Relaxed structures: MgZnO2

In MgZnO2, every O atom was replaced by Se or Te. Each began in the structure of MgZnO2, and the atoms and the lattice relaxed within its symmetry.

MgZnO2 (P3m1), relaxed in PBEsol (VASP):
{"group": "P3m1", "cell": {"a": 3.264, "c": 10.287}, "sites": [["Mg", "1a", 0, 0, 0.2468], ["Mg", "1c", "2/3", "1/3", 0.997], ["O", "1a", 0, 0, 0.4401], ["O", "1a", 0, 0, 0.9438], ["O", "1c", "2/3", "1/3", 0.1897], ["O", "1c", "2/3", "1/3", 0.6929], ["Zn", "1a", 0, 0, 0.7509], ["Zn", "1c", "2/3", "1/3", 0.4994]]}

MgZnO2 (P3m1), relaxed in PBE (SIESTA):
{"group": "P3m1", "cell": {"a": 3.317, "c": 10.407}, "sites": [["Mg", "1a", 0, 0, 0.2464], ["Mg", "1c", "2/3", "1/3", 0.9964], ["O", "1a", 0, 0, 0.4401], ["O", "1a", 0, 0, 0.9444], ["O", "1c", "2/3", "1/3", 0.1899], ["O", "1c", "2/3", "1/3", 0.6936], ["Zn", "1a", 0, 0, 0.7506], ["Zn", "1c", "2/3", "1/3", 0.4992]]}

MgZnSe2 (P3m1), relaxed in PBEsol (VASP):
{"group": "P3m1", "cell": {"a": 4.083, "c": 13.44}, "sites": [["Mg", "1a", 0, 0, 0.2569], ["Mg", "1c", "2/3", "1/3", 0.9965], ["Se", "1a", 0, 0, 0.449], ["Se", "1a", 0, 0, 0.9282], ["Se", "1c", "2/3", "1/3", 0.1876], ["Se", "1c", "2/3", "1/3", 0.6893], ["Zn", "1a", 0, 0, 0.7463], ["Zn", "1c", "2/3", "1/3", 0.5069]]}

MgZnSe2 (P3m1), relaxed in r2SCAN (VASP):
{"group": "P3m1", "cell": {"a": 4.099, "c": 13.459}, "sites": [["Mg", "1a", 0, 0, 0.2558], ["Mg", "1c", "2/3", "1/3", 0.9969], ["Se", "1a", 0, 0, 0.4475], ["Se", "1a", 0, 0, 0.9299], ["Se", "1c", "2/3", "1/3", 0.1878], ["Se", "1c", "2/3", "1/3", 0.6893], ["Zn", "1a", 0, 0, 0.7472], ["Zn", "1c", "2/3", "1/3", 0.5062]]}

MgZnSe2 (P3m1), relaxed in PBE (SIESTA):
{"group": "P3m1", "cell": {"a": 4.189, "c": 13.687}, "sites": [["Mg", "1a", 0, 0, 0.2548], ["Mg", "1c", "2/3", "1/3", 0.9965], ["Se", "1a", 0, 0, 0.4467], ["Se", "1a", 0, 0, 0.9313], ["Se", "1c", "2/3", "1/3", 0.1878], ["Se", "1c", "2/3", "1/3", 0.69], ["Zn", "1a", 0, 0, 0.7475], ["Zn", "1c", "2/3", "1/3", 0.5061]]}

MgZnTe2 (P3m1), relaxed in PBEsol (VASP):
{"group": "P3m1", "cell": {"a": 4.4, "c": 14.606}, "sites": [["Mg", "1a", 0, 0, 0.2589], ["Mg", "1c", "2/3", "1/3", 0.9968], ["Te", "1a", 0, 0, 0.4503], ["Te", "1a", 0, 0, 0.9257], ["Te", "1c", "2/3", "1/3", 0.1872], ["Te", "1c", "2/3", "1/3", 0.6886], ["Zn", "1a", 0, 0, 0.7453], ["Zn", "1c", "2/3", "1/3", 0.5078]]}
